Relaxed structures: Pt4Cu5

Films of Pt4Cu5 with (001) faces were cut to different thicknesses. Each has the bulk's composition, and bare surfaces. The in-plane lattice was held at the bulk's, and all atoms relaxed.

The (001) surface of Pt4Cu5 (I4/mmm), 3.8 Å film, relaxed in r2SCAN:
18
Lattice="7.9241 0 0 0 7.9241 0 0 0 14.8928" pbc="T T F"
Cu 1.361 1.361 6.5
Cu 6.563 1.361 6.5
Cu 1.361 6.563 6.5
Cu 6.563 6.563 6.5
Pt 3.962 1.422 6.565
Pt 1.422 3.962 6.565
Pt 6.502 3.962 6.565
Pt 3.962 6.502 6.565
Cu 3.962 3.962 6.694
Cu 0 0 8.199
Pt 2.54 0 8.328
Pt 5.384 0 8.328
Pt 0 2.54 8.328
Pt 0 5.384 8.328
Cu 2.601 2.601 8.393
Cu 5.323 2.601 8.393
Cu 2.601 5.323 8.393
Cu 5.323 5.323 8.393

The (001) surface of Pt4Cu5 (I4/mmm), 3.8 Å film, relaxed in PBEsol:
18
Lattice="7.8776 0 0 0 7.8776 0 0 0 14.8928" pbc="T T F"
Cu 1.344 1.344 6.511
Cu 6.534 1.344 6.511
Cu 1.344 6.534 6.511
Cu 6.534 6.534 6.511
Pt 3.939 1.402 6.561
Pt 1.402 3.939 6.561
Pt 6.476 3.939 6.561
Pt 3.939 6.476 6.561
Cu 3.939 3.939 6.671
Cu 0 0 8.222
Pt 2.537 0 8.332
Pt 5.341 0 8.332
Pt 0 2.537 8.332
Pt 0 5.341 8.332
Cu 2.595 2.595 8.382
Cu 5.282 2.595 8.382
Cu 2.595 5.282 8.382
Cu 5.282 5.282 8.382

The (001) surface of Pt4Cu5 (I4/mmm), 5.7 Å film, relaxed in r2SCAN:
27
Lattice="7.9241 0 0 0 7.9241 0 0 0 16.7855" pbc="T T F"
Pt 3.962 1.414 6.497
Pt 1.414 3.962 6.497
Cu 3.962 3.962 6.477
Pt 6.51 3.962 6.497
Pt 3.962 6.51 6.497
Cu 1.351 1.351 6.61
Cu 6.573 1.351 6.61
Cu 1.351 6.573 6.61
Cu 6.573 6.573 6.61
Cu 0 0 8.393
Pt 2.586 0 8.393
Pt 5.338 0 8.393
Pt 0 2.586 8.393
Cu 2.695 2.695 8.393
Cu 5.23 2.695 8.393
Cu 2.695 5.23 8.393
Cu 5.23 5.23 8.393
Pt 0 5.338 8.393
Cu 1.351 1.351 10.176
Cu 6.573 1.351 10.176
Cu 1.351 6.573 10.176
Cu 6.573 6.573 10.176
Pt 3.962 1.414 10.289
Pt 1.414 3.962 10.289
Cu 3.962 3.962 10.309
Pt 6.51 3.962 10.289
Pt 3.962 6.51 10.289

The (001) surface of Pt4Cu5 (I4/mmm), 5.7 Å film, relaxed in PBEsol:
27
Lattice="7.8776 0 0 0 7.8776 0 0 0 16.7855" pbc="T T F"
Pt 3.939 1.397 6.514
Pt 1.397 3.939 6.514
Cu 3.939 3.939 6.476
Pt 6.481 3.939 6.514
Pt 3.939 6.481 6.514
Cu 1.338 1.338 6.601
Cu 6.539 1.338 6.601
Cu 1.338 6.539 6.601
Cu 6.539 6.539 6.601
Cu 0 0 8.393
Pt 2.565 0 8.393
Pt 5.312 0 8.393
Pt 0 2.565 8.393
Cu 2.674 2.674 8.393
Cu 5.203 2.674 8.393
Cu 2.674 5.203 8.393
Cu 5.203 5.203 8.393
Pt 0 5.312 8.393
Cu 1.338 1.338 10.184
Cu 6.539 1.338 10.184
Cu 1.338 6.539 10.184
Cu 6.539 6.539 10.184
Pt 3.939 1.397 10.272
Pt 1.397 3.939 10.272
Cu 3.939 3.939 10.309
Pt 6.481 3.939 10.272
Pt 3.939 6.481 10.272

The (001) surface of Pt4Cu5 (I4/mmm), 7.6 Å film, relaxed in r2SCAN:
36
Lattice="7.9241 0 0 0 7.9241 0 0 0 18.6783" pbc="T T F"
Pt 3.962 1.438 6.524
Pt 1.438 3.962 6.524
Cu 3.962 3.962 6.548
Pt 6.486 3.962 6.524
Pt 3.962 6.486 6.524
Cu 1.354 1.354 6.559
Cu 6.57 1.354 6.559
Cu 1.354 6.57 6.559
Cu 6.57 6.57 6.559
Cu 0 0 8.316
Pt 2.571 0 8.352
Pt 5.353 0 8.352
Pt 0 2.571 8.352
Cu 2.677 2.677 8.438
Cu 5.247 2.677 8.438
Cu 2.677 5.247 8.438
Cu 5.247 5.247 8.438
Pt 0 5.353 8.352
Cu 1.285 1.285 10.24
Cu 6.639 1.285 10.24
Cu 1.285 6.639 10.24
Cu 6.639 6.639 10.24
Pt 3.962 1.391 10.326
Pt 1.391 3.962 10.326
Pt 6.533 3.962 10.326
Pt 3.962 6.533 10.326
Cu 3.962 3.962 10.362
Cu 0 0 12.13
Cu 2.608 2.608 12.119
Cu 5.316 2.608 12.119
Cu 2.608 5.316 12.119
Cu 5.316 5.316 12.119
Pt 2.524 0 12.154
Pt 5.4 0 12.154
Pt 0 2.524 12.154
Pt 0 5.4 12.154

The (001) surface of Pt4Cu5 (I4/mmm), 7.6 Å film, relaxed in PBEsol:
36
Lattice="7.8776 0 0 0 7.8776 0 0 0 18.6783" pbc="T T F"
Pt 3.939 1.418 6.534
Pt 1.418 3.939 6.534
Pt 6.459 3.939 6.534
Pt 3.939 6.459 6.534
Cu 1.339 1.339 6.567
Cu 6.539 1.339 6.567
Cu 3.939 3.939 6.55
Cu 1.339 6.539 6.567
Cu 6.539 6.539 6.567
Cu 0 0 8.331
Pt 2.559 0 8.362
Pt 5.319 0 8.362
Pt 0 2.559 8.362
Cu 2.66 2.66 8.433
Cu 5.217 2.66 8.433
Cu 2.66 5.217 8.433
Cu 5.217 5.217 8.433
Pt 0 5.319 8.362
Cu 1.278 1.278 10.245
Cu 6.599 1.278 10.245
Cu 1.278 6.599 10.245
Cu 6.599 6.599 10.245
Pt 3.939 1.38 10.317
Pt 1.38 3.939 10.317
Cu 3.939 3.939 10.347
Pt 6.497 3.939 10.317
Pt 3.939 6.497 10.317
Cu 0 0 12.128
Pt 2.52 0 12.145
Pt 5.357 0 12.145
Pt 0 2.52 12.145
Cu 2.6 2.6 12.112
Cu 5.278 2.6 12.112
Cu 2.6 5.278 12.112
Cu 5.278 5.278 12.112
Pt 0 5.357 12.145
